Relaxed structures: Li2H2SeO5

The amount of Hg in Li2H2SeO5 was varied, by putting it in place of one Li atom (site 1 of 2) in cells of 40 and 20 atoms. In each cell the atoms and the lattice relaxed.

Hg substituting for Li (site 1 of 2) in Li2H2SeO5 (P21), 12.5% Hg, spin-polarized, relaxed in PBEsol (Quantum ESPRESSO):
40
Lattice="-5.8328 5.2707 -0.0422 -5.4472 -4.8385 0.0884 3.103 -0.2222 8.0648" pbc="T T T"
O -5.88 0.445 0.335
H -5.942 4.306 0.258
O -5.501 5.155 0.577
O -2.96 1.469 0.881
Li -9.094 -0.173 0.981
O -8.396 1.672 0.992
Hg -4.403 -1.256 1.144
H -6.121 0.83 1.249
H -0.227 0.3 1.339
Se -2.407 2.044 2.316
O -2.141 -1.404 2.547
O -8.125 -1.145 2.454
Se -7.902 2.213 2.49
O -6.239 -3.164 2.585
O -6.354 1.644 2.692
O -3.253 1.359 3.576
O -3.082 -3.707 3.675
Li -4.948 -3.018 4.072
Li -2.86 -0.477 4.129
Li -5.022 2.049 4.058
Li -8.538 -0.294 4.185
O -4.899 3.918 4.575
O -4.638 -1.16 4.675
O -1.656 -1.211 5.459
O -7.185 -0.837 5.533
Se -0.107 -0.712 5.748
O 0.008 0.945 5.681
Se -5.603 -0.454 5.818
O -5.388 1.188 5.803
H -2.194 -2.542 6.576
H -2.413 3.01 6.59
Li -4.634 -2.998 7.344
O -2.703 -2.958 7.332
O 0.337 -1.237 7.254
O -5.154 -1.03 7.325
Li -4.794 2.269 7.343
O -2.921 2.647 7.383
H -2.276 -3.817 7.639
H -2.544 1.755 7.647
H -3.594 -0.245 8.056

Hg substituting for Li (site 1 of 2) in Li2H2SeO5 (P21), 25% Hg, relaxed in PBEsol (Quantum ESPRESSO):
20
Lattice="0.3467 -5.2245 0.1162 -5.5617 0.3929 0.0849 2.5899 0.0134 -8.185" pbc="T T T"
O 2.672 -5.001 -7.736
O 0.04 -3.6 -7.115
H 2.432 -4.545 -6.857
Hg -1.663 -0.992 -6.876
Se 0.605 -3.127 -5.634
O 0.477 -1.465 -5.534
O -3.37 -3.242 -5.401
O -0.302 -3.843 -4.436
Li -0.163 -0.469 -3.962
Li -2.064 -3.066 -3.926
O -1.935 -1.146 -3.414
O -4.491 -0.828 -2.533
Se -2.908 -0.431 -2.272
O -2.377 -4.007 -2.209
H 0.47 -2.275 -1.455
O -2.471 -1.002 -0.765
Li -1.922 -2.889 -0.624
O 0.007 -2.67 -0.649
H 0.309 -3.613 -0.455
H -1.096 -0.27 0.016
